Relaxed structures: CuInSSe

One point defect at a time was put into CuInSSe: S vacancy; Cu interstitial. The perfect cell has 28 atoms. Its lattice was held, and the atoms relaxed.

A neutral S vacancy in CuInSSe (R3m), 28-atom cell, relaxed in PBE (GPAW):
{"group": "R3", "cell": {"a": 10.647, "c": 20.104}, "sites": [["Cu", "3a", 0, 0, 0.196], ["Cu", "9b", 0.0244, 0.4208, 0.5291], ["Cu", "9b", 0.1444, 0.7136, 0.2076], ["In", "3a", 0, 0, 0.7856], ["In", "9b", 0.0547, 0.2437, 0.3894], ["In", "9b", 0.1383, 0.7163, 0.7211], ["S", "9b", 0.0457, 0.2276, 0.5119], ["S", "9b", 0.1369, 0.7013, 0.8438], ["Se", "3a", 0, 0, 0.3276], ["Se", "9b", 0.0491, 0.2396, 0.9923], ["Se", "9b", 0.1611, 0.7101, 0.3352]]}

A neutral Cu interstitial in CuInSSe (R3m), 28-atom cell, relaxed in PBE (GPAW):
{"group": "R3", "cell": {"a": 10.647, "c": 20.104}, "sites": [["Cu", "3a", 0, 0, 0.4891], ["Cu", "3a", 0, 0, 0.8136], ["Cu", "9b", 0.0541, 0.2346, 0.1577], ["Cu", "9b", 0.131, 0.7176, 0.4902], ["In", "3a", 0, 0, 0.0157], ["In", "9b", 0.0474, 0.2387, 0.6806], ["In", "9b", 0.1423, 0.713, 0.0157], ["S", "3a", 0, 0, 0.1373], ["S", "9b", 0.0485, 0.2417, 0.8031], ["S", "9b", 0.1494, 0.7192, 0.1372], ["Se", "3a", 0, 0, 0.6171], ["Se", "9b", 0.0464, 0.2367, 0.2842], ["Se", "9b", 0.142, 0.7133, 0.6177]]}
